Relaxed structures from a DFT study of GaAs (F-43m)

They can include metastable forms, forms that only their symmetry keeps from distorting, and reference structures, such as a clean host or a free molecule. Many lattices were held, and may come from another functional.

The perfect crystal (GaAs), relaxed in PBEsol with the lattice free:
{"group": "F-43m", "cell": {"a": 5.683}, "sites": [["As", "4d", 0.25, 0.25, 0.75], ["Ga", "4a", 0, 0, 0]]}
